Relaxed structures: TaAl

One point defect at a time was put into TaAl: Al vacancy; Ta vacancy. The perfect cell has 32 atoms. Its lattice was held, and the atoms relaxed.

A neutral Al vacancy in TaAl (R-3m), 32-atom cell, relaxed in PBE (VASP):
{"group": "R-3m", "cell": {"a": 11.688, "c": 14.08}, "sites": [["Al", "9e", 0, 0.5, 0], ["Al", "18f", 0, 0.2471, 0], ["Al", "18h", 0.0829, 0.1658, 0.6671], ["Ta", "3b", 0, 0, 0.5], ["Ta", "9d", 0, 0.5, 0.5], ["Ta", "18g", 0, 0.2493, 0.5], ["Ta", "18h", 0.0841, 0.1683, 0.1676]]}

A neutral Ta vacancy in TaAl (R-3m), 32-atom cell, relaxed in PBE (VASP):
{"group": "R-3m", "cell": {"a": 11.688, "c": 14.08}, "sites": [["Al", "3b", 0, 0, 0.5], ["Al", "9d", 0, 0.5, 0.5], ["Al", "18g", 0, 0.2473, 0.5], ["Al", "18h", 0.0856, 0.1711, 0.1642], ["Ta", "9e", 0, 0.5, 0], ["Ta", "18f", 0, 0.2501, 0], ["Ta", "18h", 0.0821, 0.1641, 0.6689]]}
